Relaxed structures: Ni3Sn

In Ni3Sn, one Sn atom in 8 was replaced by Nb or Ta. All runs used one cell of 32 atoms, in which the atoms and the lattice relaxed.

Ni3Sn (Pm-3m), relaxed in r2SCAN+SOC:
{"group": "Pm-3m", "cell": {"a": 3.688}, "sites": [["Ni", "3c", 0, 0.5, 0.5], ["Sn", "1a", 0, 0, 0]]}

Nb substituting for Sn in Ni3Sn (Pm-3m), 1 in 8, relaxed in r2SCAN:
{"group": "Pm-3m", "cell": {"a": 7.362}, "sites": [["Nb", "1a", 0, 0, 0], ["Ni", "12i", 0, 0.2466, 0.2466], ["Ni", "12j", 0.2499, 0.2499, 0.5], ["Sn", "1b", 0.5, 0.5, 0.5], ["Sn", "3c", 0, 0.5, 0.5], ["Sn", "3d", 0, 0, 0.5]]}

Nb substituting for Sn in Ni3Sn (Pm-3m), 1 in 8, relaxed in PBEsol:
{"group": "Pm-3m", "cell": {"a": 7.34}, "sites": [["Nb", "1a", 0, 0, 0], ["Ni", "12i", 0, 0.2464, 0.2464], ["Ni", "12j", 0.2499, 0.2499, 0.5], ["Sn", "1b", 0.5, 0.5, 0.5], ["Sn", "3c", 0, 0.5, 0.5], ["Sn", "3d", 0, 0, 0.5]]}

Nb substituting for Sn in Ni3Sn (Pm-3m), 1 in 8, relaxed in r2SCAN+SOC:
{"group": "Pm-3m", "cell": {"a": 7.363}, "sites": [["Nb", "1a", 0, 0, 0], ["Ni", "12i", 0, 0.2466, 0.2466], ["Ni", "12j", 0.2499, 0.2499, 0.5], ["Sn", "1b", 0.5, 0.5, 0.5], ["Sn", "3c", 0, 0.5, 0.5], ["Sn", "3d", 0, 0, 0.5]]}

Nb substituting for Sn in Ni3Sn (Pm-3m), 1 in 8, relaxed in HSE06:
{"group": "Pm-3m", "cell": {"a": 7.352}, "sites": [["Nb", "1a", 0, 0, 0], ["Ni", "12i", 0, 0.2462, 0.2462], ["Ni", "12j", 0.2497, 0.2497, 0.5], ["Sn", "1b", 0.5, 0.5, 0.5], ["Sn", "3c", 0, 0.5, 0.5], ["Sn", "3d", 0, 0, 0.5]]}

Ta substituting for Sn in Ni3Sn (Pm-3m), 1 in 8, relaxed in r2SCAN:
{"group": "Pm-3m", "cell": {"a": 7.361}, "sites": [["Ni", "12i", 0, 0.2463, 0.2463], ["Ni", "12j", 0.2499, 0.2499, 0.5], ["Sn", "1b", 0.5, 0.5, 0.5], ["Sn", "3c", 0, 0.5, 0.5], ["Sn", "3d", 0, 0, 0.5], ["Ta", "1a", 0, 0, 0]]}

Ta substituting for Sn in Ni3Sn (Pm-3m), 1 in 8, relaxed in PBEsol:
{"group": "Pm-3m", "cell": {"a": 7.34}, "sites": [["Ni", "12i", 0, 0.2463, 0.2463], ["Ni", "12j", 0.2499, 0.2499, 0.5], ["Sn", "1b", 0.5, 0.5, 0.5], ["Sn", "3c", 0, 0.5, 0.5], ["Sn", "3d", 0, 0, 0.5], ["Ta", "1a", 0, 0, 0]]}

Ta substituting for Sn in Ni3Sn (Pm-3m), 1 in 8, relaxed in r2SCAN+SOC:
{"group": "Pm-3m", "cell": {"a": 7.361}, "sites": [["Ni", "12i", 0, 0.2462, 0.2462], ["Ni", "12j", 0.2499, 0.2499, 0.5], ["Sn", "1b", 0.5, 0.5, 0.5], ["Sn", "3c", 0, 0.5, 0.5], ["Sn", "3d", 0, 0, 0.5], ["Ta", "1a", 0, 0, 0]]}

Ta substituting for Sn in Ni3Sn (Pm-3m), 1 in 8, relaxed in HSE06:
{"group": "Pm-3m", "cell": {"a": 7.352}, "sites": [["Ni", "12i", 0, 0.2462, 0.2462], ["Ni", "12j", 0.2497, 0.2497, 0.5], ["Sn", "1b", 0.5, 0.5, 0.5], ["Sn", "3c", 0, 0.5, 0.5], ["Sn", "3d", 0, 0, 0.5], ["Ta", "1a", 0, 0, 0]]}
